Cubic CaMgAg4 from first principles

The starting structure is a calculated one from the Alexandria database (agm003199179).

r2SCAN: meta-GGA DFT (our DFT code), gave the structure
PBEsol: plane-wave DFT (our DFT code), relaxed for itself

Computing times, on virtual CPUs of a shared AMD EPYC server
Method | k-points | One run
r2SCAN (our DFT code) | 9×9×9 | 41 s on 1 CPU
PBEsol (our DFT code) | 9×9×9 | 31 s on 1 CPU
rSCAN (VASP) | 9×9×9 | not given
HSE06 (our DFT code) | 7×7×7 | 51 s on 6 CPUs
One run is the wall time to compute the 6-atom cell from scratch, at fixed geometry with those k-points, plus any analysis of its bands, orbitals and charges, which differs between methods.

The plasma energy is the unscreened one, from the bands' slopes on the Fermi surface, which was sampled on a fine grid of its own, and not on the k-mesh. It is not the plasmon's energy, which is shifted by transitions between bands. Among metals that have been measured, Drude fits to optical data mostly come within 10% of such values for simple and noble metals. They are up to about 40% lower for transition metals and their compounds, and lower still for strongly correlated ones. The resistivity is only the part that phonons cause in a perfect, ordered crystal, by the Boltzmann equation with harmonic phonons and no thermal expansion. In tests, half of 74 compounds measured 1.1 to 2 times r2SCAN's value, or 1.2 to 2.1 times PBEsol's, in part from their defects. A quarter measured more, carbides often several times as much, and a few about a third less than was computed.

Cubic, F-43m (No. 216), with a = 7.898 Å
Mg 4c (1/4, 1/4, 1/4)
Ca 4a (0, 0, 0)
Ag 16e (0.125, 0.125, 0.625)

Method | Formation energy (eV/atom) | Volume per atom (Å³) | Resistivity from phonons at 300 K (mean over directions), in μΩ cm | Drude plasma energy (mean over directions), in eV
r2SCAN | −0.195 | 20.53 | 11.9 | 5.88
PBEsol | −0.227 | 19.91 | 11.0 | 5.87

It has no band gap in r2SCAN. It has none in HSE06 either. r2SCAN+D4 in our DFT code has no result, as its dispersion term jumps near this geometry. r2SCAN-L in the program VASP has no result, as it failed a test of convergence.

At 0 K, r2SCAN finds no imaginary vibration in a supercell of 48 atoms.